Relaxed structures: Na3Sb

Hydrostatic pressure was applied to Na3Sb. The atoms and the lattice relaxed at each pressure.

Na3Sb (P63/mmc), relaxed in PBE+D2 (Quantum ESPRESSO):
{"group": "P6_3/mmc", "cell": {"a": 5.224, "c": 9.194}, "sites": [["Na", "2b", 0, 0, 0.25], ["Na", "4f", "1/3", "2/3", 0.5909], ["Sb", "2c", "1/3", "2/3", 0.25]]}

Na3Sb (P63/mmc), at 0.5 GPa, relaxed in r2SCAN (VASP):
{"group": "P6_3/mmc", "cell": {"a": 5.277, "c": 9.397}, "sites": [["Na", "2b", 0, 0, 0.25], ["Na", "4f", "1/3", "2/3", 0.5824], ["Sb", "2c", "1/3", "2/3", 0.25]]}

Na3Sb (P63/mmc), at 1 GPa, relaxed in r2SCAN (VASP):
{"group": "P6_3/mmc", "cell": {"a": 5.244, "c": 9.322}, "sites": [["Na", "2b", 0, 0, 0.25], ["Na", "4f", "1/3", "2/3", 0.5835], ["Sb", "2c", "1/3", "2/3", 0.25]]}

Na3Sb (P63/mmc), at 1.5 GPa, relaxed in r2SCAN (VASP):
{"group": "P6_3/mmc", "cell": {"a": 5.218, "c": 9.262}, "sites": [["Na", "2b", 0, 0, 0.25], ["Na", "4f", "1/3", "2/3", 0.5838], ["Sb", "2c", "1/3", "2/3", 0.25]]}

Na3Sb (P63/mmc), at 1.5 GPa, relaxed in PBE+D2 (Quantum ESPRESSO):
{"group": "P6_3/mmc", "cell": {"a": 5.148, "c": 9.032}, "sites": [["Na", "2b", 0, 0, 0.25], ["Na", "4f", "1/3", "2/3", 0.5918], ["Sb", "2c", "1/3", "2/3", 0.25]]}
